Computed properties of TiIrGa5 (P4/mmm)

This crystal was derived from ZrIrGa5 (P4/mmm) by replacing Zr by Ti.

Method
Our DFT code relaxed the cell in r2SCAN, with our DFT code's soft PAW datasets, plane waves to 500 eV, Gaussian smearing of 0.1 eV. A copy was also relaxed with the hybrid HSE06 (our DFT code), PBEsol (our DFT code) and the machine-learned potential PET-OMat-S.

Computing times, on virtual CPUs of a shared AMD EPYC server
Method | k-points | One run
r2SCAN (our DFT code) | 9×9×6 | 41 s on 1 CPU
PBEsol (our DFT code) | 9×9×6 | 31 s on 1 CPU
r2SCAN+SOC (our DFT code) | 9×9×6 | 90 s on 1 CPU
HSE06 (our DFT code) | 7×7×5 | 39 s on 4 CPUs
PET-OMat-S | n/a | under 1 s on 1 CPU
One run is the wall time to compute the 7-atom cell from scratch, at fixed geometry with those k-points, plus any analysis of its bands, orbitals and charges, which differs between methods.

HSE06 tends to make a metal's bands too wide and its moments too large, so a GGA is often nearer to measurement. The density of states is a broadened average over interpolated bands, and can be 20% or more from the value at the Fermi level itself.

Structure
The crystal is tetragonal (P4/mmm). Its primitive cell in fractional coordinates:
a, b, c = 4.163, 4.163, 6.522 Å; α, β, γ = 90°, 90°, 90°
Ga 0.5 0.5 0
Ga 0 0.5 0.2849
Ga 0 0.5 0.7151
Ga 0.5 0 0.2849
Ga 0.5 0 0.7151
Ti 0 0 0
Ir 0 0 0.5

Properties
Formation energy (eV/atom): r2SCAN gives −0.407, HSE06 gives −0.446, PBEsol gives −0.395, PET-OMat-S gives −0.367
Volume per atom (Å³): r2SCAN gives 16.15, HSE06 gives 16.21, PBEsol gives 15.99, PET-OMat-S gives 16.71
Bulk modulus (GPa): HSE06 gives 123, PBEsol gives 123, PET-OMat-S gives 104
Density of states at E_F (states/eV per atom): r2SCAN gives 0.43, HSE06 gives 0.34, PBEsol gives 0.48
Shear modulus (GPa): PBEsol gives 42, PET-OMat-S gives 38
Debye temperature from elasticity (K): PBEsol gives 292, PET-OMat-S gives 278
Highest phonon at Γ (cm⁻¹): HSE06 gives 254, PBEsol gives 255, PET-OMat-S gives 240

It has no band gap in r2SCAN. It has none in HSE06 either.

Stability
At 0 K, PBEsol finds an imaginary vibration in a supercell of 126 atoms, which may only come from too few k-points, though PBEsol in the program GPAW finds no imaginary vibration at the zone centre.